Relaxed structures: CuGaO2

Biaxial strain was applied to CuGaO2 in the (0001) plane. Positive strain is tensile. Indices refer to the conventional cell of the ordered crystal (P63/mmc). The atoms and the rest of the lattice relaxed, so that the only stress is the imposed one.

CuGaO2 (P63/mmc), -0.8% biaxial strain in the (0001) plane, relaxed in PBE (VASP):
{"group": "P6_3/mmc", "cell": {"a": 2.997, "c": 11.606}, "sites": [["Cu", "2c", "1/3", "2/3", 0.25], ["Ga", "2a", 0, 0, 0], ["O", "4f", "1/3", "2/3", 0.0885]]}

CuGaO2 (P63/mmc), +0.8% biaxial strain in the (0001) plane, relaxed in PBE (VASP):
{"group": "P6_3/mmc", "cell": {"a": 3.046, "c": 11.53}, "sites": [["Cu", "2c", "1/3", "2/3", 0.25], ["Ga", "2a", 0, 0, 0], ["O", "4f", "1/3", "2/3", 0.0877]]}

CuGaO2 (P63/mmc), +1.6% biaxial strain in the (0001) plane, relaxed in PBE (VASP):
{"group": "P6_3/mmc", "cell": {"a": 3.07, "c": 11.492}, "sites": [["Cu", "2c", "1/3", "2/3", 0.25], ["Ga", "2a", 0, 0, 0], ["O", "4f", "1/3", "2/3", 0.0873]]}

CuGaO2 (P63/mmc), +1.6% biaxial strain in the (0001) plane, other dimensions held, relaxed in PBE (VASP):
{"group": "P6_3/mmc", "cell": {"a": 3.07, "c": 11.568}, "sites": [["Cu", "2c", "1/3", "2/3", 0.25], ["Ga", "2a", 0, 0, 0], ["O", "4f", "1/3", "2/3", 0.0874]]}
